Relaxed structures: TiN

Biaxial strain was applied to TiN in the (110) plane. Positive strain is tensile. The atoms and the rest of the lattice relaxed, so that the only stress is the imposed one.

TiN (Fm-3m), -1.5% biaxial strain in the (110) plane, relaxed in LDA (VASP):
{"group": "Immm", "cell": {"a": 2.909, "b": 2.981, "c": 4.114}, "sites": [["N", "2c", 0, 0, 0.5], ["Ti", "2a", 0, 0, 0]]}

TiN (Fm-3m), +1.5% biaxial strain in the (110) plane, relaxed in LDA (VASP):
{"group": "Immm", "cell": {"a": 2.927, "b": 2.998, "c": 4.239}, "sites": [["N", "2c", 0, 0, 0.5], ["Ti", "2a", 0, 0, 0]]}

TiN (Fm-3m), +3% biaxial strain in the (110) plane, relaxed in LDA (VASP):
{"group": "Immm", "cell": {"a": 2.901, "b": 3.042, "c": 4.302}, "sites": [["N", "2c", 0, 0, 0.5], ["Ti", "2a", 0, 0, 0]]}

TiN (Fm-3m), +3% biaxial strain in the (110) plane, relaxed in LAK (VASP):
{"group": "Immm", "cell": {"a": 2.968, "b": 3.116, "c": 4.407}, "sites": [["N", "2c", 0, 0, 0.5], ["Ti", "2a", 0, 0, 0]]}

TiN (Fm-3m), +3% biaxial strain in the (110) plane, other dimensions held, relaxed in LDA (VASP):
{"group": "Immm", "cell": {"a": 2.953, "b": 3.042, "c": 4.302}, "sites": [["N", "2c", 0, 0, 0.5], ["Ti", "2a", 0, 0, 0]]}
